Relaxed structures: PbB4O7

In PbB4O7, one O atom in 28 (site 1 of 4) was replaced by P or S. All runs used one cell of 48 atoms, in which the atoms and the lattice relaxed.

P substituting for O (site 1 of 4) in PbB4O7 (Pmn21), 1 in 28, spin-polarized, relaxed in HSE06:
48
Lattice="0 -4.4696 -4.2225 0 4.4995 -4.2536 11.2698 0 0" pbc="T T T"
O 3.255 -0.536 -7.707
O 8.015 -0.536 -7.707
Pb 5.635 0.871 -6.386
B 1.696 1.514 -6.311
B 9.574 1.514 -6.311
B 2.927 -0.786 -6.213
B 8.342 -0.786 -6.213
O 1.744 -1.595 -6.018
O 9.526 -1.595 -6.018
P 0 0.866 -5.665
O 4.128 -1.229 -5.616
O 7.142 -1.229 -5.616
O 2.689 0.602 -5.602
O 8.581 0.602 -5.602
Pb 0 3.696 -4.425
B 4.307 -1.456 -4.21
B 6.963 -1.456 -4.21
B 4.301 3.062 -4.209
B 6.969 3.062 -4.209
B 2.905 -3.685 -4.097
B 8.365 -3.685 -4.097
Pb 0 -1.259 -4.13
B 2.905 0.804 -4.081
B 8.365 0.804 -4.081
O 4.06 -2.854 -3.894
O 7.21 -2.854 -3.894
O 4.036 1.668 -3.897
O 7.234 1.668 -3.897
O 5.635 -1.059 -3.774
O 5.635 3.428 -3.733
O 1.718 -3.261 -3.467
O 9.551 -3.261 -3.467
O 3.28 -0.535 -3.463
O 7.99 -0.535 -3.463
O 1.658 1.183 -3.501
O 9.611 1.183 -3.501
Pb 5.635 0.926 -2.163
B 1.453 1.508 -2.138
B 9.817 1.508 -2.138
B 2.96 -0.735 -1.964
B 8.309 -0.735 -1.964
O 1.85 -1.6 -1.745
O 9.42 -1.6 -1.745
O 0 1.181 -1.689
O 4.173 -1.126 -1.353
O 7.097 -1.126 -1.353
O 2.51 0.587 -1.349
O 8.76 0.587 -1.349

P substituting for O (site 1 of 4) in PbB4O7 (Pmn21), 1 in 28, spin-polarized, relaxed in PBEsol:
48
Lattice="0 -4.4663 -4.2177 0 4.4969 -4.2495 11.2442 0 0" pbc="T T T"
O 3.232 -0.542 -7.711
O 8.013 -0.542 -7.711
Pb 5.622 0.876 -6.343
B 1.679 1.516 -6.303
B 9.565 1.516 -6.303
B 2.918 -0.785 -6.214
B 8.327 -0.785 -6.214
O 1.726 -1.585 -6.008
O 9.518 -1.585 -6.008
O 4.128 -1.234 -5.621
O 7.117 -1.234 -5.621
O 2.695 0.613 -5.608
O 8.549 0.613 -5.608
P 0 0.85 -5.643
Pb 0 3.645 -4.375
B 4.3 -1.453 -4.204
B 6.945 -1.453 -4.204
B 4.295 3.061 -4.205
B 6.949 3.061 -4.205
B 2.897 -3.681 -4.099
B 8.347 -3.681 -4.099
Pb 0 -1.283 -4.095
B 2.895 0.805 -4.084
B 8.349 0.805 -4.084
O 4.063 -2.858 -3.885
O 7.181 -2.858 -3.885
O 4.038 1.661 -3.887
O 7.206 1.661 -3.887
O 5.622 -1.039 -3.762
O 5.622 3.441 -3.721
O 1.702 -3.246 -3.474
O 9.542 -3.246 -3.474
O 3.255 -0.544 -3.471
O 7.989 -0.544 -3.471
O 1.64 1.19 -3.509
O 9.605 1.19 -3.509
Pb 5.622 0.934 -2.128
B 1.437 1.506 -2.131
B 9.807 1.506 -2.131
B 2.951 -0.732 -1.969
B 8.293 -0.732 -1.969
O 1.829 -1.589 -1.735
O 9.416 -1.589 -1.735
O 0 1.173 -1.674
O 4.172 -1.134 -1.364
O 7.072 -1.134 -1.364
O 2.515 0.599 -1.361
O 8.729 0.599 -1.361

P substituting for O (site 1 of 4) in PbB4O7 (Pmn21), 1 in 28, spin-polarized, relaxed in r2SCAN:
48
Lattice="0 -4.4722 -4.2262 0 4.5035 -4.2588 11.2664 0 0" pbc="T T T"
O 3.245 -0.541 -7.721
O 8.021 -0.541 -7.721
Pb 5.633 0.881 -6.371
B 1.688 1.519 -6.32
B 9.578 1.519 -6.32
B 2.929 -0.788 -6.222
B 8.337 -0.788 -6.222
O 1.741 -1.592 -6.018
O 9.525 -1.592 -6.018
P 0 0.852 -5.68
O 4.132 -1.236 -5.627
O 7.134 -1.236 -5.627
O 2.698 0.61 -5.614
O 8.568 0.61 -5.614
Pb 0 3.7 -4.41
B 4.309 -1.458 -4.216
B 6.957 -1.458 -4.216
B 4.303 3.061 -4.215
B 6.963 3.061 -4.215
B 2.906 -3.684 -4.104
B 8.36 -3.684 -4.104
Pb 0 -1.254 -4.112
B 2.903 0.807 -4.086
B 8.363 0.807 -4.086
O 4.069 -2.859 -3.895
O 7.198 -2.859 -3.895
O 4.041 1.665 -3.893
O 7.225 1.665 -3.893
O 5.633 -1.05 -3.776
O 5.633 3.439 -3.737
O 1.719 -3.248 -3.478
O 9.548 -3.248 -3.478
O 3.267 -0.543 -3.473
O 7.999 -0.543 -3.473
O 1.654 1.193 -3.508
O 9.612 1.193 -3.508
Pb 5.633 0.93 -2.144
B 1.449 1.515 -2.141
B 9.817 1.515 -2.141
B 2.959 -0.74 -1.968
B 8.307 -0.74 -1.968
O 1.84 -1.597 -1.74
O 9.426 -1.597 -1.74
O 0 1.179 -1.686
O 4.174 -1.143 -1.362
O 7.092 -1.143 -1.362
O 2.522 0.592 -1.356
O 8.744 0.592 -1.356
